Relaxed structures: Fe4PdNi7

Films of Fe4PdNi7 with (001) faces were cut to different thicknesses. Each has the bulk's composition, and bare surfaces. Indices refer to the conventional cell of the ordered crystal (P-1). The in-plane lattice was held at the bulk's, and all atoms relaxed.

Fe4PdNi7 (P-1), spin-polarized, relaxed in PBEsol:
{"group": "P-1", "cell": {"a": 4.333, "b": 5.012, "c": 6.612, "alpha": 101.1, "beta": 108.89, "gamma": 90.01}, "sites": [["Fe", "2i", 0.1729, 0.9233, 0.6702], ["Fe", "2i", 0.3348, 0.3342, 0.3372], ["Ni", "1a", 0, 0, 0], ["Ni", "2i", 0.1687, 0.4155, 0.6586], ["Ni", "2i", 0.3332, 0.8393, 0.3396], ["Ni", "2i", 0.4993, 0.7567, 0.9977], ["Pd", "1c", 0, 0.5, 0]]}

The (001) surface of Fe4PdNi7 (P-1), 6.1 Å film, spin-polarized, relaxed in r2SCAN:
12
Lattice="4.4086 -0.0081 0 -0.0104 5.0372 0 0 0 17.1827" pbc="T T F"
Fe 2.954 2.622 6.466
Ni 2.968 0.139 6.582
Fe 0.739 1.2 6.573
Ni 0.7 3.753 6.559
Ni 4.371 2.49 8.528
Ni 2.176 1.275 8.591
Pd 2.171 3.794 8.591
Ni 4.39 0.053 8.655
Fe 3.613 1.35 10.61
Ni 1.384 2.412 10.6
Ni 3.642 3.835 10.624
Fe 1.388 4.966 10.717

The (001) surface of Fe4PdNi7 (P-1), 6.1 Å film, spin-polarized, relaxed in PBEsol:
12
Lattice="4.3331 0 0 -0.001 5.0118 0 0 0 17.1827" pbc="T T F"
Fe 2.888 2.569 6.503
Ni 2.886 0.105 6.577
Fe 0.699 1.207 6.586
Ni 0.679 3.737 6.56
Ni 4.311 0.064 8.631
Ni 2.141 1.273 8.591
Ni 4.304 2.482 8.552
Pd 2.141 3.779 8.591
Fe 3.584 1.338 10.597
Ni 1.396 2.441 10.606
Ni 3.603 3.821 10.622
Fe 1.393 4.989 10.679

The (001) surface of Fe4PdNi7 (P-1), 12.3 Å film, spin-polarized, relaxed in r2SCAN:
24
Lattice="4.4086 -0.0081 0 -0.0104 5.0372 0 0 0 23.3077" pbc="T T F"
Fe 2.999 2.631 6.442
Fe 0.789 1.212 6.549
Ni 0.74 3.76 6.543
Ni 3.016 0.148 6.552
Ni 0.009 2.518 8.523
Ni 0.024 0.075 8.606
Ni 2.236 1.298 8.568
Pd 2.22 3.806 8.556
Fe 1.492 0.026 10.641
Fe 3.705 1.326 10.602
Ni 1.472 2.528 10.658
Ni 3.692 3.808 10.675
Ni 2.837 0.018 12.633
Ni 0.649 1.306 12.65
Fe 2.824 2.5 12.705
Fe 0.628 3.808 12.667
Ni 4.293 2.528 14.739
Ni 2.096 3.76 14.702
Pd 4.309 0.02 14.752
Ni 2.111 1.316 14.784
Ni 1.38 0.074 16.765
Fe 1.331 2.622 16.758
Ni 3.512 3.678 16.756
Fe 3.529 1.195 16.866

The (001) surface of Fe4PdNi7 (P-1), 12.3 Å film, spin-polarized, relaxed in PBEsol:
24
Lattice="4.3331 0 0 -0.001 5.0118 0 0 0 23.3077" pbc="T T F"
Fe 2.886 2.559 6.509
Ni 2.885 0.095 6.58
Fe 0.702 1.197 6.579
Ni 0.67 3.728 6.566
Ni 4.3 0.064 8.612
Ni 2.135 1.275 8.586
Ni 4.293 2.482 8.562
Pd 2.132 3.775 8.588
Fe 3.594 1.306 10.615
Fe 1.408 0.022 10.663
Ni 1.418 2.508 10.669
Ni 3.597 3.788 10.681
Ni 2.826 0.03 12.627
Ni 0.673 1.31 12.639
Fe 0.683 3.797 12.645
Fe 2.83 2.512 12.692
Pd 4.292 0.043 14.72
Ni 2.13 1.336 14.746
Ni 4.289 2.544 14.722
Ni 2.123 3.754 14.696
Ni 1.421 0.091 16.742
Fe 1.389 2.621 16.729
Ni 3.538 3.724 16.728
Fe 3.538 1.26 16.799

The (001) surface of Fe4PdNi7 (P-1), 18.4 Å film, spin-polarized, relaxed in r2SCAN:
36
Lattice="4.4086 -0.0081 0 -0.0104 5.0372 0 0 0 29.4328" pbc="T T F"
Fe 3.061 2.643 6.431
Ni 3.077 0.16 6.538
Fe 0.851 1.225 6.536
Ni 0.801 3.774 6.527
Ni 0.067 2.532 8.507
Pd 2.277 3.819 8.539
Ni 0.083 0.088 8.588
Ni 2.295 1.311 8.551
Fe 1.55 0.039 10.624
Fe 3.763 1.341 10.584
Ni 1.532 2.539 10.64
Ni 3.752 3.821 10.653
Ni 2.902 0.034 12.606
Ni 0.705 1.318 12.627
Fe 0.688 3.823 12.644
Fe 2.885 2.521 12.689
Pd 4.358 0.032 14.716
Ni 2.157 1.328 14.741
Ni 4.352 2.551 14.716
Ni 2.139 3.782 14.691
Fe 1.412 2.588 16.744
Ni 1.404 0.038 16.827
Fe 3.608 1.287 16.789
Ni 3.591 3.791 16.805
Fe 2.756 0.033 18.809
Ni 0.545 1.288 18.78
Ni 2.764 2.571 18.793
Fe 0.534 3.768 18.849
Ni 4.213 5.021 20.844
Pd 2.019 1.29 20.894
Ni 4.229 2.577 20.926
Ni 2.002 3.799 20.882
Ni 3.496 1.336 22.906
Fe 3.445 3.885 22.897
Ni 1.219 4.949 22.895
Fe 1.235 2.467 23.002

The (001) surface of Fe4PdNi7 (P-1), 18.4 Å film, spin-polarized, relaxed in PBEsol:
36
Lattice="4.3331 0 0 -0.001 5.0118 0 0 0 29.4328" pbc="T T F"
Fe 2.889 2.555 6.502
Ni 2.888 0.09 6.575
Fe 0.704 1.192 6.573
Ni 0.673 3.722 6.562
Ni 4.303 0.059 8.608
Ni 2.138 1.27 8.582
Ni 4.297 2.477 8.557
Pd 2.135 3.77 8.585
Fe 3.597 1.3 10.609
Fe 1.411 0.016 10.66
Ni 1.42 2.502 10.667
Ni 3.601 3.782 10.679
Ni 2.823 0.024 12.624
Ni 0.666 1.303 12.635
Fe 2.827 2.506 12.692
Fe 0.678 3.788 12.652
Pd 4.283 0.04 14.716
Ni 2.118 1.33 14.73
Ni 4.283 2.546 14.716
Ni 2.114 3.762 14.702
Fe 1.405 2.586 16.741
Ni 1.411 0.056 16.809
Fe 3.554 1.304 16.781
Ni 3.566 3.788 16.798
Fe 2.822 0.064 18.772
Ni 0.631 1.31 18.754
Ni 2.813 2.59 18.766
Fe 0.635 3.792 18.824
Ni 4.263 0.021 20.825
Pd 2.098 1.322 20.847
Ni 4.268 2.614 20.876
Ni 2.095 3.822 20.851
Ni 3.559 1.369 22.871
Fe 1.343 2.537 22.931
Fe 3.528 3.899 22.86
Ni 1.344 5.001 22.858
